Relaxed structures: La5Cu2Bi

In La5Cu2Bi, one Bi atom in 4 was replaced by Sn, Sb or Pb. All runs used one cell of 32 atoms, in which the atoms and the lattice relaxed.

La5Cu2Bi (I4/mcm), relaxed in r2SCAN+rVV10:
{"group": "I4/mcm", "cell": {"a": 8.361, "c": 13.471}, "sites": [["Bi", "4a", 0, 0, 0.25], ["Cu", "8h", 0.1411, 0.3589, 0.5], ["La", "4c", 0, 0, 0], ["La", "16l", 0.1487, 0.3513, 0.1405]]}

Sn substituting for Bi in La5Cu2Bi (I4/mcm), 1 in 4, relaxed in r2SCAN:
{"group": "P422", "cell": {"a": 8.397, "c": 13.573}, "sites": [["Bi", "1a", 0, 0, 0], ["Bi", "1c", 0.5, 0.5, 0], ["Bi", "1d", 0.5, 0.5, 0.5], ["Cu", "8p", 0.1385, 0.3635, 0.249], ["La", "2g", 0, 0, 0.2575], ["La", "2h", 0.5, 0.5, 0.2512], ["La", "8p", 0.148, 0.3468, 0.6099], ["La", "8p", 0.1496, 0.3493, 0.891], ["Sn", "1b", 0, 0, 0.5]]}

Sn substituting for Bi in La5Cu2Bi (I4/mcm), 1 in 4, relaxed in PBEsol:
{"group": "P422", "cell": {"a": 8.23, "c": 13.341}, "sites": [["Bi", "1a", 0, 0, 0], ["Bi", "1c", 0.5, 0.5, 0], ["Bi", "1d", 0.5, 0.5, 0.5], ["Cu", "8p", 0.134, 0.3676, 0.2483], ["La", "2g", 0, 0, 0.2574], ["La", "2h", 0.5, 0.5, 0.2523], ["La", "8p", 0.1504, 0.3446, 0.6097], ["La", "8p", 0.1518, 0.3471, 0.8923], ["Sn", "1b", 0, 0, 0.5]]}

Sn substituting for Bi in La5Cu2Bi (I4/mcm), 1 in 4, relaxed in r2SCAN+rVV10:
{"group": "P422", "cell": {"a": 8.341, "c": 13.49}, "sites": [["Bi", "1a", 0, 0, 0], ["Bi", "1c", 0.5, 0.5, 0], ["Bi", "1d", 0.5, 0.5, 0.5], ["Cu", "8p", 0.1388, 0.3631, 0.2488], ["La", "2g", 0, 0, 0.2568], ["La", "2h", 0.5, 0.5, 0.2512], ["La", "8p", 0.148, 0.347, 0.6095], ["La", "8p", 0.1495, 0.3494, 0.8915], ["Sn", "1b", 0, 0, 0.5]]}

Sn substituting for Bi in La5Cu2Bi (I4/mcm), 1 in 4, relaxed in HSE06:
{"group": "P422", "cell": {"a": 8.444, "c": 13.613}, "sites": [["Bi", "1a", 0, 0, 0], ["Bi", "1c", 0.5, 0.5, 0], ["Bi", "1d", 0.5, 0.5, 0.5], ["Cu", "8p", 0.1356, 0.3662, 0.2492], ["La", "2g", 0, 0, 0.2582], ["La", "2h", 0.5, 0.5, 0.2508], ["La", "8p", 0.1484, 0.3465, 0.6079], ["La", "8p", 0.1501, 0.3488, 0.8926], ["Sn", "1b", 0, 0, 0.5]]}

Sb substituting for Bi in La5Cu2Bi (I4/mcm), 1 in 4, relaxed in r2SCAN:
{"group": "P422", "cell": {"a": 8.41, "c": 13.506}, "sites": [["Bi", "1a", 0, 0, 0], ["Bi", "1c", 0.5, 0.5, 0], ["Bi", "1d", 0.5, 0.5, 0.5], ["Cu", "8p", 0.1397, 0.361, 0.2509], ["La", "2g", 0, 0, 0.2538], ["La", "2h", 0.5, 0.5, 0.25], ["La", "8p", 0.1483, 0.348, 0.6088], ["La", "8p", 0.149, 0.3505, 0.8898], ["Sb", "1b", 0, 0, 0.5]]}

Sb substituting for Bi in La5Cu2Bi (I4/mcm), 1 in 4, relaxed in PBEsol:
{"group": "P422", "cell": {"a": 8.237, "c": 13.295}, "sites": [["Bi", "1a", 0, 0, 0], ["Bi", "1c", 0.5, 0.5, 0], ["Bi", "1d", 0.5, 0.5, 0.5], ["Cu", "8p", 0.1357, 0.3655, 0.2506], ["La", "2g", 0, 0, 0.2551], ["La", "2h", 0.5, 0.5, 0.2502], ["La", "8p", 0.1501, 0.3453, 0.6081], ["La", "8p", 0.1509, 0.3484, 0.8908], ["Sb", "1b", 0, 0, 0.5]]}

Sb substituting for Bi in La5Cu2Bi (I4/mcm), 1 in 4, relaxed in r2SCAN+rVV10:
{"group": "P422", "cell": {"a": 8.354, "c": 13.427}, "sites": [["Bi", "1a", 0, 0, 0], ["Bi", "1c", 0.5, 0.5, 0], ["Bi", "1d", 0.5, 0.5, 0.5], ["Cu", "8p", 0.14, 0.3608, 0.2509], ["La", "2g", 0, 0, 0.2536], ["La", "2h", 0.5, 0.5, 0.25], ["La", "8p", 0.1483, 0.348, 0.6084], ["La", "8p", 0.1489, 0.3506, 0.8902], ["Sb", "1b", 0, 0, 0.5]]}

Sb substituting for Bi in La5Cu2Bi (I4/mcm), 1 in 4, relaxed in HSE06:
{"group": "P422", "cell": {"a": 8.458, "c": 13.525}, "sites": [["Bi", "1a", 0, 0, 0], ["Bi", "1c", 0.5, 0.5, 0], ["Bi", "1d", 0.5, 0.5, 0.5], ["Cu", "8p", 0.1361, 0.3646, 0.2508], ["La", "2g", 0, 0, 0.254], ["La", "2h", 0.5, 0.5, 0.25], ["La", "8p", 0.1487, 0.3472, 0.6073], ["La", "8p", 0.1499, 0.3498, 0.8915], ["Sb", "1b", 0, 0, 0.5]]}

Pb substituting for Bi in La5Cu2Bi (I4/mcm), 1 in 4, relaxed in r2SCAN:
{"group": "P422", "cell": {"a": 8.404, "c": 13.584}, "sites": [["Bi", "1a", 0, 0, 0], ["Bi", "1c", 0.5, 0.5, 0], ["Bi", "1d", 0.5, 0.5, 0.5], ["Cu", "8p", 0.1392, 0.3623, 0.2487], ["La", "2g", 0, 0, 0.2548], ["La", "2h", 0.5, 0.5, 0.2509], ["La", "8p", 0.1483, 0.3489, 0.6105], ["La", "8p", 0.1494, 0.3499, 0.8911], ["Pb", "1b", 0, 0, 0.5]]}

Pb substituting for Bi in La5Cu2Bi (I4/mcm), 1 in 4, relaxed in PBEsol:
{"group": "P422", "cell": {"a": 8.238, "c": 13.359}, "sites": [["Bi", "1a", 0, 0, 0], ["Bi", "1c", 0.5, 0.5, 0], ["Bi", "1d", 0.5, 0.5, 0.5], ["Cu", "8p", 0.1352, 0.3657, 0.2481], ["La", "2g", 0, 0, 0.254], ["La", "2h", 0.5, 0.5, 0.2519], ["La", "8p", 0.1506, 0.3475, 0.6103], ["La", "8p", 0.1514, 0.348, 0.8922], ["Pb", "1b", 0, 0, 0.5]]}

Pb substituting for Bi in La5Cu2Bi (I4/mcm), 1 in 4, relaxed in r2SCAN+rVV10:
{"group": "P422", "cell": {"a": 8.346, "c": 13.507}, "sites": [["Bi", "1a", 0, 0, 0], ["Bi", "1c", 0.5, 0.5, 0], ["Bi", "1d", 0.5, 0.5, 0.5], ["Cu", "8p", 0.1396, 0.3618, 0.2486], ["La", "2g", 0, 0, 0.2545], ["La", "2h", 0.5, 0.5, 0.2511], ["La", "8p", 0.1482, 0.3491, 0.6101], ["La", "8p", 0.1493, 0.35, 0.8916], ["Pb", "1b", 0, 0, 0.5]]}

Pb substituting for Bi in La5Cu2Bi (I4/mcm), 1 in 4, relaxed in HSE06:
{"group": "P422", "cell": {"a": 8.457, "c": 13.605}, "sites": [["Bi", "1a", 0, 0, 0], ["Bi", "1c", 0.5, 0.5, 0], ["Bi", "1d", 0.5, 0.5, 0.5], ["Cu", "8p", 0.1356, 0.3657, 0.2489], ["La", "2g", 0, 0, 0.2554], ["La", "2h", 0.5, 0.5, 0.251], ["La", "8p", 0.1492, 0.3484, 0.6086], ["La", "8p", 0.1501, 0.3491, 0.8926], ["Pb", "1b", 0, 0, 0.5]]}
